Relaxed structures: MgCdSe2

In MgCdSe2, every Se atom was replaced by S or Te. Each began in the structure of MgCdSe2, and the atoms and the lattice relaxed within its symmetry.

MgCdSe2 (P4/mmm), relaxed in LDA (our DFT code):
{"group": "P4/mmm", "cell": {"a": 3.885, "c": 5.498}, "sites": [["Cd", "1d", 0.5, 0.5, 0.5], ["Mg", "1a", 0, 0, 0], ["Se", "1b", 0, 0, 0.5], ["Se", "1c", 0.5, 0.5, 0]]}

MgCdSe2 (P4/mmm), relaxed in r2SCAN+D4 (VASP):
{"group": "P4/mmm", "cell": {"a": 3.943, "c": 5.577}, "sites": [["Cd", "1d", 0.5, 0.5, 0.5], ["Mg", "1a", 0, 0, 0], ["Se", "1b", 0, 0, 0.5], ["Se", "1c", 0.5, 0.5, 0]]}

MgCdSe2 (P4/mmm), relaxed in HISS (our DFT code):
{"group": "P4/mmm", "cell": {"a": 3.944, "c": 5.583}, "sites": [["Cd", "1d", 0.5, 0.5, 0.5], ["Mg", "1a", 0, 0, 0], ["Se", "1b", 0, 0, 0.5], ["Se", "1c", 0.5, 0.5, 0]]}

MgCdSe2 (P4/mmm), relaxed in HSE06 (our DFT code):
{"group": "P4/mmm", "cell": {"a": 3.954, "c": 5.597}, "sites": [["Cd", "1d", 0.5, 0.5, 0.5], ["Mg", "1a", 0, 0, 0], ["Se", "1b", 0, 0, 0.5], ["Se", "1c", 0.5, 0.5, 0]]}

MgCdS2 (P4/mmm), relaxed in r2SCAN (our DFT code):
{"group": "P4/mmm", "cell": {"a": 3.782, "c": 5.355}, "sites": [["Cd", "1d", 0.5, 0.5, 0.5], ["Mg", "1a", 0, 0, 0], ["S", "1b", 0, 0, 0.5], ["S", "1c", 0.5, 0.5, 0]]}

MgCdS2 (P4/mmm), relaxed in LDA (our DFT code):
{"group": "P4/mmm", "cell": {"a": 3.715, "c": 5.26}, "sites": [["Cd", "1d", 0.5, 0.5, 0.5], ["Mg", "1a", 0, 0, 0], ["S", "1b", 0, 0, 0.5], ["S", "1c", 0.5, 0.5, 0]]}

MgCdS2 (P4/mmm), relaxed in r2SCAN+D4 (VASP):
{"group": "P4/mmm", "cell": {"a": 3.769, "c": 5.332}, "sites": [["Cd", "1d", 0.5, 0.5, 0.5], ["Mg", "1a", 0, 0, 0], ["S", "1b", 0, 0, 0.5], ["S", "1c", 0.5, 0.5, 0]]}

MgCdTe2 (P4/mmm), relaxed in r2SCAN (our DFT code):
{"group": "P4/mmm", "cell": {"a": 4.261, "c": 6.031}, "sites": [["Cd", "1d", 0.5, 0.5, 0.5], ["Mg", "1a", 0, 0, 0], ["Te", "1b", 0, 0, 0.5], ["Te", "1c", 0.5, 0.5, 0]]}

MgCdTe2 (P4/mmm), relaxed in r2SCAN+D4 (VASP):
{"group": "P4/mmm", "cell": {"a": 4.242, "c": 6.006}, "sites": [["Cd", "1d", 0.5, 0.5, 0.5], ["Mg", "1a", 0, 0, 0], ["Te", "1b", 0, 0, 0.5], ["Te", "1c", 0.5, 0.5, 0]]}

MgCdTe2 (P4/mmm), relaxed in HISS (our DFT code):
{"group": "P4/mmm", "cell": {"a": 4.245, "c": 6.009}, "sites": [["Cd", "1d", 0.5, 0.5, 0.5], ["Mg", "1a", 0, 0, 0], ["Te", "1b", 0, 0, 0.5], ["Te", "1c", 0.5, 0.5, 0]]}

MgCdTe2 (P4/mmm), relaxed in HSE06 (our DFT code):
{"group": "P4/mmm", "cell": {"a": 4.252, "c": 6.015}, "sites": [["Cd", "1d", 0.5, 0.5, 0.5], ["Mg", "1a", 0, 0, 0], ["Te", "1b", 0, 0, 0.5], ["Te", "1c", 0.5, 0.5, 0]]}

MgCdS2 (P4/mmm), held on the lattice of MgCdSe2, relaxed in r2SCAN (our DFT code):
{"group": "P4/mmm", "cell": {"a": 3.956, "c": 5.601}, "sites": [["Cd", "1d", 0.5, 0.5, 0.5], ["Mg", "1a", 0, 0, 0], ["S", "1b", 0, 0, 0.5], ["S", "1c", 0.5, 0.5, 0]]}

MgCdS2 (P4/mmm), held on the lattice of MgCdSe2, relaxed in PBEsol (VASP):
{"group": "P4/mmm", "cell": {"a": 3.931, "c": 5.56}, "sites": [["Cd", "1d", 0.5, 0.5, 0.5], ["Mg", "1a", 0, 0, 0], ["S", "1b", 0, 0, 0.5], ["S", "1c", 0.5, 0.5, 0]]}

MgCdS2 (P4/mmm), held on the lattice of MgCdSe2, relaxed in LDA (our DFT code):
{"group": "P4/mmm", "cell": {"a": 3.885, "c": 5.498}, "sites": [["Cd", "1d", 0.5, 0.5, 0.5], ["Mg", "1a", 0, 0, 0], ["S", "1b", 0, 0, 0.5], ["S", "1c", 0.5, 0.5, 0]]}

MgCdS2 (P4/mmm), held on the lattice of MgCdSe2, relaxed in r2SCAN+D4 (VASP):
{"group": "P4/mmm", "cell": {"a": 3.943, "c": 5.577}, "sites": [["Cd", "1d", 0.5, 0.5, 0.5], ["Mg", "1a", 0, 0, 0], ["S", "1b", 0, 0, 0.5], ["S", "1c", 0.5, 0.5, 0]]}

MgCdS2 (P4/mmm), held on the lattice of MgCdSe2, relaxed in HSE06 (our DFT code):
{"group": "P4/mmm", "cell": {"a": 3.954, "c": 5.597}, "sites": [["Cd", "1d", 0.5, 0.5, 0.5], ["Mg", "1a", 0, 0, 0], ["S", "1b", 0, 0, 0.5], ["S", "1c", 0.5, 0.5, 0]]}
